Relaxed structures from a DFT study of a vacancy on O's site in In2O3 (Ia-3); neutral

They can include metastable forms, forms that only their symmetry keeps from distorting, and reference structures, such as a clean host or a free molecule. Many lattices were held, and may come from another functional.

A supercell with the defect (32 In and 47 O atoms), relaxed in r2SCAN:
79
Lattice="0 0 -10.1756 0 10.1756 0 10.1756 0 0" pbc="T T T"
In 2.552 7.958 -10.151
In 5.094 10.171 -10.164
O 3.65 1.34 -9.208
O 6.527 3.742 -9.218
O 1.421 6.426 -9.198
O 8.745 8.824 -9.195
O 6.435 0.975 -8.753
O 9.213 1.419 -8.829
O 0.979 3.649 -8.836
O 3.748 4.116 -8.754
O 8.837 6.05 -8.756
O 6.058 6.514 -8.833
O 4.111 8.754 -8.82
O 1.337 9.213 -8.733
In 5.093 2.548 -7.991
In 10.168 7.63 -7.969
In 2.874 0.008 -7.623
In 2.208 5.095 -7.64
In 7.288 5.088 -7.64
In 7.97 10.173 -7.633
In 10.167 2.553 -7.288
In 5.087 7.634 -7.289
O 8.829 4.12 -6.525
O 3.743 6.072 -6.513
O 6.424 9.207 -6.512
O 1.339 0.991 -6.438
O 4.118 1.437 -6.44
O 6.05 3.67 -6.441
O 0.974 6.528 -6.429
O 9.205 8.76 -6.414
O 8.735 1.35 -6.059
O 1.427 3.759 -6.063
O 6.518 6.436 -6.063
O 3.65 8.844 -6.054
In 5.075 0 -5.088
In 10.136 0.011 -5.059
In 2.58 2.243 -5.118
In 7.612 2.889 -5.099
In 5.097 5.106 -5.088
In 10.171 5.107 -5.101
In 2.541 7.303 -5.084
In 7.622 7.974 -5.082
O 6.48 1.346 -4.117
O 3.682 3.764 -4.12
O 8.744 6.427 -4.112
O 1.418 8.884 -4.093
O 9.224 3.645 -3.786
O 3.659 0.998 -3.674
O 6.442 4.117 -3.666
O 1.343 6.085 -3.663
O 4.113 6.524 -3.742
O 6.043 8.756 -3.741
O 8.817 9.191 -3.641
In 5.086 2.555 -2.882
In 10.166 7.626 -2.871
In 2.88 5.095 -2.543
In 7.987 5.071 -2.543
In 2.231 10.123 -2.504
In 7.273 10.174 -2.536
In 0.028 2.495 -2.287
In 5.099 7.617 -2.194
O 8.834 0.949 -1.427
O 1.347 4.103 -1.435
O 6.439 6.047 -1.428
O 3.764 9.187 -1.412
O 6.052 1.422 -1.345
O 4.117 3.664 -1.347
O 9.204 6.5 -1.339
O 0.979 8.719 -1.319
O 1.437 1.322 -1.03
O 8.78 3.709 -1.012
O 3.666 6.427 -0.966
O 6.515 8.823 -0.963
In 7.647 2.199 -0.012
In 2.544 2.884 -0.013
In 0.002 5.066 -0.009
In 5.093 5.084 -0.003
In 7.636 7.28 0
In 10.171 10.165 0

A supercell with the defect (64 In and 95 O atoms), relaxed in r2SCAN:
159
Lattice="-10.1756 -10.1756 0 -10.1756 0 -10.1756 0 -10.1756 -10.1756" pbc="T T T"
O -11.602 -11.523 -19.375
O -14.289 -13.839 -19.01
O -16.6 -16.235 -18.928
In -13.057 -15.266 -17.811
In -12.382 -10.18 -17.812
In -15.261 -12.72 -17.466
In -10.185 -7.622 -17.465
O -16.604 -14.288 -16.691
O -13.92 -11.148 -16.69
O -16.226 -18.919 -16.615
O -14.291 -16.687 -16.611
O -11.147 -11.6 -16.598
O -8.831 -9.187 -16.61
O -18.924 -16.597 -16.241
O -13.83 -13.919 -16.24
O -11.607 -8.83 -16.238
In -12.723 -17.464 -15.264
In -10.177 -15.262 -15.262
In -15.25 -15.247 -15.263
In -17.807 -13.056 -15.262
In -12.728 -12.381 -15.259
In -10.212 -10.182 -15.255
In -5.094 -10.177 -15.263
In -7.581 -7.931 -15.306
O -13.868 -19.003 -14.29
O -16.67 -16.589 -14.296
O -11.603 -13.92 -14.288
O -8.754 -11.469 -14.274
O -13.842 -8.834 -14.296
O -11.122 -6.54 -13.959
O -11.147 -16.69 -13.92
O -16.236 -13.83 -13.919
O -14.296 -11.601 -13.919
O -6.516 -9.175 -13.851
O -13.914 -16.233 -13.838
O -19.011 -14.288 -13.841
O -8.83 -14.27 -13.837
O -11.524 -11.153 -13.822
In -15.264 -17.794 -13.056
In -10.184 -12.726 -13.049
In -17.47 -15.255 -12.72
In -12.378 -15.264 -12.715
In -13.075 -10.175 -12.715
In -7.936 -10.235 -12.684
In -2.891 -10.175 -12.718
In -12.366 -5.099 -12.724
In -10.177 -17.806 -12.376
In -15.27 -12.716 -12.372
In -5.07 -12.737 -12.374
In -10.163 -7.658 -12.433
O -11.526 -19.379 -11.602
O -8.834 -16.23 -11.605
O -13.924 -14.291 -11.601
O -6.405 -11.169 -11.594
O -16.613 -11.141 -11.596
O -11.511 -9.221 -11.607
O -8.83 -6.069 -11.608
O -11.153 -13.842 -11.512
O -19.385 -11.599 -11.512
O -9.191 -11.631 -11.502
O -4.126 -8.753 -11.521
O -14.292 -8.747 -11.52
O -6.059 -6.506 -11.522
O -11.143 -3.668 -11.522
O -8.737 -8.846 -11.228
O -11.578 -6.455 -11.181
O -11.603 -16.609 -11.145
O -16.697 -13.914 -11.145
O -6.506 -13.928 -11.144
O -13.845 -11.519 -11.142
O -3.651 -11.525 -11.146
In -7.631 -17.463 -10.178
In -10.179 -15.267 -10.172
In -12.725 -13.063 -10.174
In -17.812 -12.371 -10.17
In -7.618 -12.396 -10.157
In -15.267 -10.173 -10.172
In -10.176 -10.187 -10.179
In -5.078 -10.182 -10.168
In -0.004 -10.172 -10.175
In -12.707 -7.978 -10.185
In -2.547 -7.973 -10.176
In -7.632 -7.289 -10.188
In -15.255 -5.095 -10.179
In -10.171 -5.097 -10.184
In -5.093 -5.082 -10.175
In -12.712 -2.894 -10.176
O -8.751 -13.925 -9.201
O -11.604 -11.521 -9.204
O -16.693 -8.83 -9.198
O -6.526 -8.837 -9.218
O -13.821 -6.432 -9.215
O -3.666 -6.43 -9.207
O -8.752 -3.741 -9.201
O -9.2 -16.692 -8.831
O -14.298 -13.834 -8.83
O -16.242 -11.597 -8.823
O -6.056 -11.602 -8.829
O -8.83 -11.147 -8.751
O -13.915 -9.203 -8.754
O -11.137 -8.754 -8.837
O -0.972 -8.75 -8.828
O -9.202 -6.522 -8.838
O -6.436 -6.058 -8.753
O -11.514 -4.124 -8.754
O -11.522 -14.291 -8.748
O -3.748 -9.201 -8.75
O -8.84 -0.956 -8.732
In -10.18 -12.718 -7.975
In -15.25 -7.628 -7.987
In -5.097 -7.629 -7.98
In -10.178 -2.546 -7.973
In -7.967 -15.256 -7.639
In -17.471 -10.171 -7.626
In -12.378 -10.175 -7.632
In -7.293 -10.173 -7.63
In -7.977 -5.086 -7.633
In -2.893 -5.085 -7.635
In -10.176 -7.632 -7.289
In -5.092 -2.541 -7.287
O -13.927 -11.143 -6.513
O -8.837 -9.203 -6.511
O -11.517 -6.06 -6.514
O -1.348 -6.055 -6.521
O -6.437 -4.109 -6.513
O -9.2 -13.828 -6.435
O -11.152 -11.602 -6.43
O -6.064 -8.747 -6.437
O -4.126 -6.509 -6.436
O -9.207 -3.654 -6.425
O -6.516 -11.516 -6.061
O -11.61 -8.832 -6.057
O -8.749 -6.427 -6.06
O -3.665 -3.741 -6.057
O -6.524 -1.334 -6.049
In -10.178 -15.246 -5.102
In -12.723 -12.375 -5.087
In -10.179 -10.174 -5.086
In -5.093 -10.175 -5.09
In -7.635 -7.973 -5.088
In -2.56 -7.289 -5.1
In -5.091 -5.085 -5.088
In -7.635 -2.879 -5.086
O -8.753 -11.516 -4.112
O -6.515 -6.428 -4.117
O -1.43 -3.748 -4.115
O -11.526 -11.148 -3.661
O -6.436 -9.202 -3.663
O -9.208 -8.748 -3.744
O -3.737 -6.061 -3.665
O -6.06 -3.659 -3.743
O -4.126 -1.42 -3.742
In -10.177 -12.717 -2.885
In -5.09 -7.632 -2.889
In -7.978 -10.172 -2.542
In -7.289 -5.086 -2.543
O -3.733 -4.128 -1.428
O -6.059 -6.517 -1.346
O -8.753 -8.829 -0.97

A supercell with the defect (32 In and 47 O atoms), relaxed in HSE06:
79
Lattice="0 0 -10.1514 0 10.1514 0 10.1514 0 0" pbc="T T T"
In 2.544 7.942 -10.129
In 5.081 10.149 -10.141
O 3.645 1.34 -9.183
O 6.509 3.733 -9.196
O 1.417 6.412 -9.175
O 8.725 8.804 -9.171
O 9.188 1.417 -8.807
O 0.977 3.644 -8.815
O 6.045 6.498 -8.812
O 4.099 8.735 -8.8
O 6.42 0.975 -8.734
O 3.738 4.106 -8.735
O 8.815 6.039 -8.738
O 1.335 9.189 -8.714
In 5.081 2.543 -7.972
In 10.143 7.614 -7.951
In 2.868 0.01 -7.606
In 7.953 0 -7.615
In 2.2 5.084 -7.622
In 7.27 5.078 -7.624
In 10.142 2.549 -7.271
In 5.075 7.617 -7.271
O 8.808 4.112 -6.512
O 3.732 6.061 -6.498
O 6.409 9.185 -6.496
O 1.335 0.992 -6.428
O 4.104 1.435 -6.424
O 6.038 3.664 -6.427
O 0.972 6.513 -6.414
O 9.182 8.745 -6.399
O 1.423 3.751 -6.052
O 6.5 6.423 -6.051
O 8.713 1.351 -6.048
O 3.642 8.824 -6.041
In 5.063 0.003 -5.077
In 2.567 2.235 -5.101
In 7.595 2.887 -5.087
In 5.083 5.095 -5.077
In 10.146 5.095 -5.089
In 2.533 7.287 -5.072
In 7.605 7.959 -5.071
In 10.112 0.021 -5.041
O 6.465 1.345 -4.106
O 3.672 3.755 -4.111
O 8.725 6.416 -4.103
O 1.415 8.863 -4.081
O 9.193 3.646 -3.777
O 3.653 0.997 -3.666
O 6.424 4.108 -3.659
O 1.34 6.072 -3.656
O 4.101 6.508 -3.734
O 6.03 8.738 -3.733
O 8.794 9.169 -3.634
In 5.074 2.55 -2.878
In 10.142 7.61 -2.867
In 7.255 0 -2.53
In 2.873 5.082 -2.538
In 7.968 5.06 -2.538
In 2.221 10.105 -2.498
In 0.031 2.483 -2.292
In 5.085 7.601 -2.189
O 8.811 0.949 -1.421
O 1.345 4.091 -1.433
O 6.424 6.037 -1.425
O 3.751 9.166 -1.409
O 6.038 1.419 -1.344
O 4.107 3.657 -1.345
O 9.18 6.485 -1.338
O 0.976 8.7 -1.317
O 1.434 1.319 -1.02
O 8.76 3.701 -1.014
O 3.657 6.413 -0.967
O 6.496 8.802 -0.963
In 7.63 2.194 -0.014
In 2.537 2.879 -0.013
In 0.001 5.053 -0.012
In 5.08 5.073 -0.004
In 7.617 7.263 -0.001
In 10.147 10.143 0.001

A supercell with the defect (32 In and 47 O atoms), relaxed in PBEsol:
79
Lattice="0 0 -10.1698 0 10.1698 0 10.1698 0 0" pbc="T T T"
In 0 5.083 -10.16
In 7.626 7.278 -10.166
In 5.092 10.166 -10.159
In 2.555 7.957 -10.142
O 3.637 1.338 -9.213
O 6.516 3.744 -9.209
O 1.424 6.428 -9.185
O 8.744 8.823 -9.197
O 6.425 0.977 -8.75
O 9.205 1.417 -8.83
O 0.977 3.646 -8.831
O 3.742 4.113 -8.752
O 6.057 6.509 -8.826
O 4.108 8.753 -8.816
O 8.829 6.051 -8.743
O 1.332 9.217 -8.733
In 5.091 2.554 -7.997
In 10.164 7.623 -7.974
In 2.873 0.005 -7.624
In 2.207 5.095 -7.634
In 7.283 5.082 -7.63
In 7.957 10.161 -7.64
In 10.159 2.55 -7.281
In 5.083 7.628 -7.285
O 4.133 1.426 -6.458
O 8.825 4.11 -6.507
O 3.743 6.068 -6.506
O 6.418 9.197 -6.507
O 1.345 0.995 -6.403
O 6.049 3.665 -6.434
O 0.975 6.524 -6.423
O 9.177 8.726 -6.429
O 8.738 1.333 -6.057
O 1.427 3.756 -6.06
O 6.514 6.429 -6.062
O 3.644 8.84 -6.053
In 2.634 2.266 -5.168
In 7.611 2.878 -5.095
In 0 5.103 -5.093
In 5.103 5.107 -5.083
In 2.542 7.297 -5.082
In 7.607 7.962 -5.075
In 10.121 10.123 -5.113
In 5.071 10.163 -5.087
O 6.464 1.343 -4.113
O 3.687 3.771 -4.114
O 8.74 6.416 -4.104
O 1.41 8.896 -4.094
O 9.25 3.608 -3.776
O 3.628 1.015 -3.692
O 6.453 4.108 -3.665
O 1.343 6.092 -3.659
O 4.112 6.522 -3.74
O 6.042 8.752 -3.739
O 8.818 9.192 -3.649
In 5.081 2.558 -2.88
In 10.158 7.624 -2.866
In 7.266 0.002 -2.539
In 2.881 5.102 -2.539
In 7.978 5.078 -2.54
In 2.25 10.096 -2.504
In 10.152 2.557 -2.196
In 5.101 7.611 -2.191
O 8.828 0.966 -1.433
O 1.34 4.123 -1.42
O 6.433 6.047 -1.424
O 3.772 9.177 -1.41
O 6.047 1.423 -1.345
O 4.108 3.668 -1.348
O 9.195 6.502 -1.334
O 0.987 8.72 -1.319
O 1.423 1.342 -1.099
O 8.75 3.735 -0.983
O 3.665 6.427 -0.964
O 6.514 8.824 -0.967
In 7.627 2.196 -0.004
In 2.542 2.887 -0.017
In 5.087 5.086 0
In 10.163 10.161 -0.01
